Relaxed structures: FeBiO

In FeBiO, every Fe atom was replaced by Mn, Co or Ga. Each began in the structure of FeBiO, and the atoms and the lattice relaxed within its symmetry.

FeBiO (R-3m), spin-polarized, unstable to distortion according to a learned potential, relaxed in PBEsol (VASP) (doubtful: it relaxed to a cell whose proportions differ from the given one's by over 8%):
{"group": "R-3m", "cell": {"a": 3.396, "c": 30.182}, "sites": [["Bi", "6c", 0, 0, 0.1182], ["Fe", "6c", 0, 0, 0.296], ["O", "6c", 0, 0, 0.3659]]}

MnBiO (R-3m), spin-polarized, unstable to distortion according to a learned potential, relaxed in PBEsol (VASP):
{"group": "R-3m", "cell": {"a": 3.347, "c": 32.61}, "sites": [["Bi", "6c", 0, 0, 0.1162], ["Mn", "6c", 0, 0, 0.2937], ["O", "6c", 0, 0, 0.362]]}

CoBiO (R-3m), spin-polarized, unstable to distortion according to a learned potential, relaxed in PBEsol (VASP):
{"group": "R-3m", "cell": {"a": 3.335, "c": 29.579}, "sites": [["Bi", "6c", 0, 0, 0.1151], ["Co", "6c", 0, 0, 0.2929], ["O", "6c", 0, 0, 0.363]]}

GaBiO (R-3m), unstable to distortion according to a learned potential, relaxed in PBEsol (VASP):
{"group": "R-3m", "cell": {"a": 3.346, "c": 33.3}, "sites": [["Bi", "6c", 0, 0, 0.1184], ["Ga", "6c", 0, 0, 0.2927], ["O", "6c", 0, 0, 0.3585]]}

GaBiO (R-3m), held on the lattice of FeBiO, relaxed in r2SCAN (VASP):
{"group": "R-3m", "cell": {"a": 3.386, "c": 32.468}, "sites": [["Bi", "6c", 0, 0, 0.1168], ["Ga", "6c", 0, 0, 0.2934], ["O", "6c", 0, 0, 0.3582]]}

GaBiO (R-3m), held on the lattice of FeBiO, relaxed in PBEsol (VASP):
{"group": "R-3m", "cell": {"a": 3.396, "c": 30.184}, "sites": [["Bi", "6c", 0, 0, 0.1204], ["Ga", "6c", 0, 0, 0.2915], ["O", "6c", 0, 0, 0.3596]]}
